Relaxed structures: FeAl2

One point defect at a time was put into FeAl2: O interstitial; H interstitial; C interstitial. The perfect cell has 27 atoms. Its lattice was held, and the atoms relaxed.

A neutral O interstitial in FeAl2 (I4/mmm), 27-atom cell, relaxed in PBEsol (VASP):
{"group": "I-4m2", "cell": {"a": 8.913, "c": 8.479}, "sites": [["Al", "4f", 0, 0.5, 0.0975], ["Al", "8i", 0, 0.1665, 0.1236], ["Al", "8i", 0, 0.1757, 0.4192], ["Al", "16j", 0.1556, 0.3235, 0.9015], ["Fe", "2d", 0, 0.5, 0.75], ["Fe", "8h", 0.1668, 0.3332, 0.25], ["Fe", "8i", 0, 0.1729, 0.7152], ["O", "2a", 0, 0, 0]]}

A neutral H interstitial in FeAl2 (I4/mmm), 27-atom cell, spin-polarized, relaxed in PBEsol (VASP):
{"group": "I4mm", "cell": {"a": 8.913, "c": 8.479}, "sites": [["Al", "2a", 0, 0, 0.3411], ["Al", "2a", 0, 0, 0.6341], ["Al", "8c", 0.1676, 0.1676, 0.8572], ["Al", "8c", 0.1705, 0.1705, 0.1611], ["Al", "8d", 0, 0.3308, 0.6584], ["Al", "8d", 0, 0.3354, 0.3531], ["Fe", "2a", 0, 0, 0.0243], ["Fe", "8c", 0.1664, 0.1664, 0.5022], ["Fe", "8d", 0, 0.3325, 0.0081], ["H", "2a", 0, 0, 0.8402]]}

A neutral C interstitial in FeAl2 (I4/mmm), 27-atom cell, spin-polarized, relaxed in PBEsol (VASP):
{"group": "Imm2", "cell": {"a": 8.913, "b": 8.913, "c": 8.479}, "sites": [["Al", "2a", 0, 0, 0.0012], ["Al", "2a", 0, 0, 0.694], ["Al", "4c", 0.1512, 0.5, 0.4901], ["Al", "4c", 0.1711, 0.5, 0.1843], ["Al", "4d", 0, 0.2906, 0.6877], ["Al", "4d", 0, 0.3336, 0.9939], ["Al", "8e", 0.1635, 0.1589, 0.4746], ["Al", "8e", 0.1739, 0.1706, 0.1746], ["C", "2b", 0, 0.5, 0.6682], ["Fe", "2a", 0, 0, 0.3146], ["Fe", "4c", 0.1592, 0.5, 0.8295], ["Fe", "4d", 0, 0.3295, 0.3187], ["Fe", "8e", 0.1702, 0.1621, 0.8494]]}
